Relaxed structures: LiZnAs

In LiZnAs, a fraction x of the Zn atoms was replaced by Cd. Every composition used one cell of 12 atoms with 4 of these sites, and the atoms and the lattice relaxed.

Li4Zn3CdAs4 (P-43m), relaxed in PBEsol (VASP):
{"group": "P-43m", "cell": {"a": 5.974}, "sites": [["As", "4e", 0.2418, 0.2418, 0.7582], ["Cd", "1b", 0.5, 0.5, 0.5], ["Li", "1a", 0, 0, 0], ["Li", "3c", 0, 0.5, 0.5], ["Zn", "3d", 0, 0, 0.5]]}

Li2ZnCdAs2 (P-4m2), relaxed in LDA (GPAW):
{"group": "P-4m2", "cell": {"a": 4.228, "c": 5.985}, "sites": [["As", "2g", 0, 0.5, 0.2676], ["Cd", "1b", 0.5, 0.5, 0], ["Li", "1a", 0, 0, 0], ["Li", "1c", 0.5, 0.5, 0.5], ["Zn", "1d", 0, 0, 0.5]]}

Li4ZnCd3As4 (P-43m), relaxed in PBEsol (VASP):
{"group": "P-43m", "cell": {"a": 6.15}, "sites": [["As", "4e", 0.2405, 0.2405, 0.2405], ["Cd", "3c", 0, 0.5, 0.5], ["Li", "1b", 0.5, 0.5, 0.5], ["Li", "3d", 0, 0, 0.5], ["Zn", "1a", 0, 0, 0]]}
